Relaxed structures: BaZn2As2

A uniaxial stress strained BaZn2As2 along [100]. Positive strain is tensile. The atoms and the rest of the lattice relaxed, so that the only stress is the imposed one.

BaZn2As2 (Pnma), -3% uniaxial strain along [100], relaxed in LDA (GPAW):
{"group": "Pnma", "cell": {"a": 9.442, "b": 4.221, "c": 10.737}, "sites": [["As", "4c", 0.0224, 0.75, 0.3403], ["As", "4c", 0.1459, 0.75, 0.9584], ["Ba", "4c", 0.2418, 0.25, 0.1727], ["Zn", "4c", 0.0524, 0.25, 0.8787], ["Zn", "4c", 0.0963, 0.25, 0.4501]]}

BaZn2As2 (Pnma), -1.5% uniaxial strain along [100], relaxed in LDA (GPAW):
{"group": "Pnma", "cell": {"a": 9.588, "b": 4.204, "c": 10.693}, "sites": [["As", "4c", 0.0227, 0.75, 0.3408], ["As", "4c", 0.1465, 0.75, 0.9588], ["Ba", "4c", 0.2442, 0.25, 0.1727], ["Zn", "4c", 0.0503, 0.25, 0.8794], ["Zn", "4c", 0.0978, 0.25, 0.4499]]}

BaZn2As2 (Pnma), +1.5% uniaxial strain along [100], relaxed in LDA (GPAW):
{"group": "Pnma", "cell": {"a": 9.88, "b": 4.166, "c": 10.617}, "sites": [["As", "4c", 0.0238, 0.75, 0.3411], ["As", "4c", 0.1484, 0.75, 0.9603], ["Ba", "4c", 0.2475, 0.25, 0.173], ["Zn", "4c", 0.0474, 0.25, 0.8811], ["Zn", "4c", 0.0999, 0.25, 0.4507]]}

BaZn2As2 (Pnma), +3% uniaxial strain along [100], relaxed in LDA (GPAW):
{"group": "Pnma", "cell": {"a": 10.026, "b": 4.156, "c": 10.573}, "sites": [["As", "4c", 0.0236, 0.75, 0.3416], ["As", "4c", 0.1488, 0.75, 0.9604], ["Ba", "4c", 0.2491, 0.25, 0.1726], ["Zn", "4c", 0.0461, 0.25, 0.8818], ["Zn", "4c", 0.101, 0.25, 0.4503]]}

BaZn2As2 (Pnma), +3% uniaxial strain along [100], other dimensions held, relaxed in LDA (GPAW):
{"group": "Pnma", "cell": {"a": 10.026, "b": 4.19, "c": 10.648}, "sites": [["As", "4c", 0.0227, 0.75, 0.3422], ["As", "4c", 0.148, 0.75, 0.9598], ["Ba", "4c", 0.2487, 0.25, 0.1719], ["Zn", "4c", 0.0461, 0.25, 0.8813], ["Zn", "4c", 0.1014, 0.25, 0.4496]]}
